Relaxed structures: Zn2SeTe

A uniaxial stress strained Zn2SeTe along [001]. Positive strain is tensile. The atoms and the rest of the lattice relaxed, so that the only stress is the imposed one.

Zn2SeTe (P-4m2), relaxed in LDA (GPAW):
{"group": "P-4m2", "cell": {"a": 4.088, "c": 5.756}, "sites": [["Se", "1b", 0.5, 0.5, 0], ["Te", "1d", 0, 0, 0.5], ["Zn", "2g", 0, 0.5, 0.7679]]}

Zn2SeTe (P-4m2), +1% uniaxial strain along [001], relaxed in PBEsol (VASP):
{"group": "P-4m2", "cell": {"a": 4.132, "c": 5.9}, "sites": [["Se", "1b", 0.5, 0.5, 0], ["Te", "1d", 0, 0, 0.5], ["Zn", "2g", 0, 0.5, 0.768]]}

Zn2SeTe (P-4m2), +2% uniaxial strain along [001], relaxed in PBEsol (VASP):
{"group": "P-4m2", "cell": {"a": 4.117, "c": 5.959}, "sites": [["Se", "1b", 0.5, 0.5, 0], ["Te", "1d", 0, 0, 0.5], ["Zn", "2g", 0, 0.5, 0.7678]]}

Zn2SeTe (P-4m2), +3% uniaxial strain along [001], relaxed in PBEsol (VASP):
{"group": "P-4m2", "cell": {"a": 4.103, "c": 6.017}, "sites": [["Se", "1b", 0.5, 0.5, 0], ["Te", "1d", 0, 0, 0.5], ["Zn", "2g", 0, 0.5, 0.7677]]}

Zn2SeTe (P-4m2), +3% uniaxial strain along [001], relaxed in LDA (GPAW):
{"group": "P-4m2", "cell": {"a": 4.045, "c": 5.928}, "sites": [["Se", "1b", 0.5, 0.5, 0], ["Te", "1d", 0, 0, 0.5], ["Zn", "2g", 0, 0.5, 0.7674]]}

Zn2SeTe (P-4m2), +3% uniaxial strain along [001], other dimensions held, relaxed in PBEsol (VASP):
{"group": "P-4m2", "cell": {"a": 4.147, "c": 6.017}, "sites": [["Se", "1b", 0.5, 0.5, 0], ["Te", "1d", 0, 0, 0.5], ["Zn", "2g", 0, 0.5, 0.7675]]}
